Monoclinic K4P3Br3 from first principles

The starting structure is that of K2Se3 (Cmc2_1), with Se replaced by equal parts of P and Br in one ordered arrangement.

Method
We optimised the atoms and lattice with plane-wave PBE in VASP, keeping the symmetry. We then ran the hybrid HSE06@PBE (GPAW) on the result. For comparison we relaxed it with the machine-learned potential PET-OMAD-S.

Computing times, on virtual CPUs of a shared server
Method | k-points | One run
PBE (VASP) | 4×4×3 | not given
HSE06@PBE (GPAW) | 2×2×2 | 85 s on 4 CPUs
PET-OMAD-S | n/a | under 1 s on 1 CPU
One run is the wall time to compute the 10-atom cell from scratch, at fixed geometry with those k-points, plus any analysis of its bands, orbitals and charges, which differs between methods.

A machine-learned potential finds that this structure, once disturbed, distorts and gains at least 45 meV per atom. The formation energy's elemental references include the Br2 molecule and orthorhombic P.

Structure
The crystal is monoclinic, Cm (No. 8), with a = 11.626 Å, b = 8.172 Å, c = 9.435 Å, β = 108.8°. Its sites are P 2a (0.8631, 0, 0.927), 4b (0.3804, 0.262, 0.943); K 2a (0.9839, 0, 0.294), 2a (0.1208, 0, 0.849), 2a (0.3512, 0, 0.591), 2a (0.5315, 0, 0.286); Br 2a (0.2418, 0, 0.226), 4b (0.0734, 0.250, 0.558).

Properties
Band gap (eV): PBE gives 1.89, HSE06@PBE gives 2.64
Formation energy (eV/atom): PBE gives −0.944, PET-OMAD-S gives −0.899
Volume per atom (Å³): PBE gives 42.43, PET-OMAD-S gives 39.03

In PBE the gap is nearly direct; the valence edge is mainly P p and Br p; the conduction edge is mainly P p. mBJ in the program VASP has no result, as it failed a test of convergence.

Stability
At 0 K, PET-OMAD-S finds a vibration that is very soft or unstable.